Relaxed structures: TaNbVN3

The amount of S in TaNbVN3 was varied, by putting it in place of one N atom in cells of 36, 18 and 12 atoms. In each cell the atoms and the lattice relaxed.

TaNbVN3 (P-6), relaxed in PBEsol:
{"group": "P-6", "cell": {"a": 5.083, "c": 2.808}, "sites": [["N", "3j", 0.403, 0.0089, 0], ["Nb", "1a", 0, 0, 0], ["Ta", "1d", "1/3", "2/3", 0.5], ["V", "1f", "2/3", "1/3", 0.5]]}

S substituting for N in TaNbVN3 (P-6), 5.56% S, relaxed in PBEsol:
36
Lattice="2.5502 -4.4439 -5.6582 -5.1285 -0.0176 -5.6571 2.5803 4.4607 -5.6578" pbc="T T T"
N -1.044 -1.874 -14.144
Nb -0.291 -0.023 -14.148
S 1.939 0.159 -14.146
N -1.092 1.805 -14.145
N -0.984 -1.774 -11.342
Nb 0.019 -0.004 -11.34
N 2.064 0.029 -11.321
N -1.035 1.731 -11.342
Nb -2.546 4.427 -11.304
V 0.057 -2.844 -10.011
Ta -2.548 -1.481 -9.894
Ta 2.556 -1.489 -9.9
V -2.557 1.446 -9.905
V 2.575 1.498 -9.898
Ta 0.034 2.869 -9.944
N 1.511 -2.68 -8.48
N -0.975 -1.731 -8.484
N -3.099 0.019 -8.485
Nb 0.032 0.001 -8.491
N 2.081 0.038 -8.486
N -1.032 1.717 -8.491
N 1.585 2.653 -8.49
Ta -2.563 -1.487 -7.083
Ta 2.556 -1.485 -7.062
V -2.561 1.448 -7.077
V 2.571 1.489 -7.064
V 0.071 -2.845 -6.96
Ta 0.055 2.872 -7.036
N -0.981 -1.783 -5.653
N -3.088 0.006 -5.668
N -1.024 1.739 -5.679
N 1.546 -2.691 -5.61
Nb 0.011 -0.007 -5.645
N 2.046 0.035 -5.644
N 1.606 2.648 -5.633
Nb -0.004 -0.005 -2.824

S substituting for N in TaNbVN3 (P-6), 11.1% S, relaxed in PBEsol:
18
Lattice="5.1765 0.0332 2.8513 -2.5552 4.4805 2.8438 -2.6174 -4.5216 2.852" pbc="T T T"
Nb 0.008 -0.011 0.022
N -1.046 -1.889 2.849
Nb -0.29 -0.029 2.834
S 1.959 0.153 2.844
N -1.073 1.812 2.872
V 0.067 -2.901 4.165
Ta 0.091 2.905 4.225
Ta 2.606 -1.601 4.313
Ta -2.597 -1.527 4.284
V -2.576 1.452 4.275
V 2.67 1.653 4.368
N 1.531 -2.727 5.72
N -0.965 -1.777 5.667
N -3.109 -0.016 5.705
Nb 0.031 -0.021 5.687
N 2.093 0.016 5.711
N -0.988 1.733 5.656
N 1.622 2.704 5.724

S substituting for N in TaNbVN3 (P-6), 16.7% S, relaxed in PBEsol:
12
Lattice="5.2268 0.0706 0 -2.5518 4.5149 0 0 0 5.7373" pbc="T T T"
N -0.968 1.743 0
N 1.686 2.753 0
N -0.468 4.508 0
Nb 2.694 4.545 0
V 2.73 1.672 1.337
Ta 0.084 2.924 1.401
S 1.989 0.181 2.869
N 4.16 1.892 2.869
N 1.602 2.725 2.869
Nb 2.4 4.559 2.869
Ta 0.084 2.924 4.336
V 2.73 1.672 4.401
